Relaxed structures: BaCaTi2O6

Biaxial strain was applied to BaCaTi2O6 in the (010) plane. Positive strain is tensile. Indices refer to the conventional cell of the ordered crystal (Amm2). The atoms and the rest of the lattice relaxed, so that the only stress is the imposed one.

BaCaTi2O6 (Amm2), -3% biaxial strain in the (010) plane, relaxed in r2SCAN (VASP):
{"group": "Amm2", "cell": {"a": 7.584, "b": 5.673, "c": 5.448}, "sites": [["Ba", "2a", 0, 0, 0.9994], ["Ca", "2b", 0.5, 0, 0.0179], ["O", "2a", 0, 0, 0.4898], ["O", "2b", 0.5, 0, 0.4735], ["O", "8f", 0.2639, 0.2479, 0.7404], ["Ti", "4c", 0.2571, 0, 0.5088]]}

BaCaTi2O6 (Amm2), -3% biaxial strain in the (010) plane, relaxed in PBEsol (VASP):
{"group": "Amm2", "cell": {"a": 7.542, "b": 5.65, "c": 5.428}, "sites": [["Ba", "2a", 0, 0, 0], ["Ca", "2b", 0.5, 0, 0.0229], ["O", "2a", 0, 0, 0.4879], ["O", "2b", 0.5, 0, 0.4695], ["O", "8f", 0.263, 0.2485, 0.7395], ["Ti", "4c", 0.2566, 0, 0.5107]]}

BaCaTi2O6 (Amm2), -1.5% biaxial strain in the (010) plane, relaxed in r2SCAN (VASP):
{"group": "Amm2", "cell": {"a": 7.701, "b": 5.622, "c": 5.533}, "sites": [["Ba", "2a", 0, 0, 0.9996], ["Ca", "2b", 0.5, 0, 0.0251], ["O", "2a", 0, 0, 0.4903], ["O", "2b", 0.5, 0, 0.474], ["O", "8f", 0.2635, 0.249, 0.7378], ["Ti", "4c", 0.2574, 0, 0.5097]]}

BaCaTi2O6 (Amm2), -1.5% biaxial strain in the (010) plane, relaxed in PBEsol (VASP):
{"group": "Amm2", "cell": {"a": 7.658, "b": 5.596, "c": 5.512}, "sites": [["Ba", "2a", 0, 0, 0], ["Ca", "2b", 0.5, 0, 0.031], ["O", "2a", 0, 0, 0.4888], ["O", "2b", 0.5, 0, 0.4712], ["O", "8f", 0.2625, 0.25, 0.7368], ["Ti", "4c", 0.2568, 0, 0.5109]]}

BaCaTi2O6 (Amm2), +1.5% biaxial strain in the (010) plane, relaxed in r2SCAN (VASP):
{"group": "Amm2", "cell": {"a": 7.935, "b": 5.539, "c": 5.701}, "sites": [["Ba", "2a", 0, 0, 0.0007], ["Ca", "2b", 0.5, 0, 0.0463], ["O", "2a", 0, 0, 0.4901], ["O", "2b", 0.5, 0, 0.4726], ["O", "8f", 0.2627, 0.249, 0.2308], ["Ti", "4c", 0.2581, 0, 0.5134]]}

BaCaTi2O6 (Amm2), +1.5% biaxial strain in the (010) plane, relaxed in PBEsol (VASP):
{"group": "Amm2", "cell": {"a": 7.891, "b": 5.506, "c": 5.68}, "sites": [["Ba", "2a", 0, 0, 0.001], ["Ca", "2b", 0.5, 0, 0.0523], ["O", "2a", 0, 0, 0.4889], ["O", "2b", 0.5, 0, 0.4715], ["O", "8f", 0.2614, 0.2477, 0.2299], ["Ti", "4c", 0.2571, 0, 0.5133]]}

BaCaTi2O6 (Amm2), +3% biaxial strain in the (010) plane, relaxed in r2SCAN (VASP):
{"group": "Amm2", "cell": {"a": 8.053, "b": 5.503, "c": 5.785}, "sites": [["Ba", "2a", 0, 0, 0.0018], ["Ca", "2b", 0.5, 0, 0.0574], ["O", "2a", 0, 0, 0.4897], ["O", "2b", 0.5, 0, 0.4722], ["O", "8f", 0.2622, 0.2481, 0.227], ["Ti", "4c", 0.2584, 0, 0.5153]]}

BaCaTi2O6 (Amm2), +3% biaxial strain in the (010) plane, relaxed in PBEsol (VASP):
{"group": "Amm2", "cell": {"a": 8.008, "b": 5.468, "c": 5.764}, "sites": [["Ba", "2a", 0, 0, 0.0022], ["Ca", "2b", 0.5, 0, 0.0632], ["O", "2a", 0, 0, 0.4884], ["O", "2b", 0.5, 0, 0.4716], ["O", "8f", 0.2609, 0.2468, 0.2262], ["Ti", "4c", 0.2573, 0, 0.5148]]}

BaCaTi2O6 (Amm2), +3% biaxial strain in the (010) plane, other dimensions held, relaxed in r2SCAN (VASP):
{"group": "Amm2", "cell": {"a": 8.053, "b": 5.578, "c": 5.785}, "sites": [["Ba", "2a", 0, 0, 0.0031], ["Ca", "2b", 0.5, 0, 0.0581], ["O", "2a", 0, 0, 0.4895], ["O", "2b", 0.5, 0, 0.4711], ["O", "8f", 0.2623, 0.2492, 0.226], ["Ti", "4c", 0.2584, 0, 0.517]]}

BaCaTi2O6 (Amm2), +3% biaxial strain in the (010) plane, other dimensions held, relaxed in PBEsol (VASP):
{"group": "Amm2", "cell": {"a": 8.008, "b": 5.549, "c": 5.764}, "sites": [["Ba", "2a", 0, 0, 0.0036], ["Ca", "2b", 0.5, 0, 0.0639], ["O", "2a", 0, 0, 0.4881], ["O", "2b", 0.5, 0, 0.4705], ["O", "8f", 0.2609, 0.2479, 0.2251], ["Ti", "4c", 0.2573, 0, 0.5166]]}
